Mg3FeAl9Si5 (P-62m)

The starting structure is Materials Project mp-7062.

Method
VASP relaxed the atoms and the lattice in PBE, with PBE PAW potentials (Mg, Al, Si, Fe_pv), a 520 eV cutoff, Gaussian smearing of 0.1 eV and 5×5×4 k-points along the computed cell's own vectors. The spins are collinear and spin–orbit coupling is left out, so no moment has an orbital part. An atom's moment is the part within a sphere round it, so the atoms' moments needn't add up to the cell's.

Computing times, on virtual CPUs of a shared Intel Xeon server
Method | k-points | Work | Runs | Total CPU time
PBE (VASP) | 5×5×4 | 1 cell of 18 atoms, relaxed | 2 | 11 min
A total includes any relaxation, mostly from another method's geometry, and further runs for band edges, spin states, other properties or references, whose cells and meshes can differ.

The PBE formation energy is against the pure elements, each relaxed by the same method, and has no fitted corrections. In a test on known compounds, such values lay typically 0.05 eV per atom from measured enthalpies, and over 0.18 in one case of ten. It doesn't show whether the crystal is stable against other compounds.

Structure
The crystal is hexagonal, P-62m (No. 189), with a = 6.632 Å, c = 7.863 Å. These and the sites are of the conventional cell, and the computed one has 18 atoms.

Element | Site | Position | Spin moment in PBE (μB)
Mg | 3g | 0, 0.4172, 1/2 | 0.00
Al | 3f | 0, 0.3763, 0 | 0.00
Al | 6i | 0, 0.7509, 0.2233 | 0.00
Si | 4h | 1/3, 2/3, 0.2375 | 0.00
Si | 1b | 0, 0, 1/2 | 0.00
Fe | 1a | 0, 0, 0 | 0.00

Results
Net spin moment of the 18-atom cell: PBE gives 0.00 μB
Formation energy: PBE gives −0.119 eV/atom
Volume: PBE gives 16.64 Å³ per atom

In PBE the state given has no atom with a moment of 0.1 μB or more, and no gap or one of under 0.1 eV. Its spins started with sizes of 3 μB on Fe. The crystal was relaxed from a start with parallel spins. No antiparallel start was tried, and one might keep its moments. The relaxation kept the symmetry of the atoms and their starting spins. Any distortions of under 0.02 Å were then averaged out.

Experiment
The measured lattice constant a is 6.64 Å (Crystallography Open Database entry 2106758, 2003), while PBE gives 6.632 Å. The measured lattice constant c is 7.92 Å (Crystallography Open Database entry 2106758, 2003), while PBE gives 7.863 Å.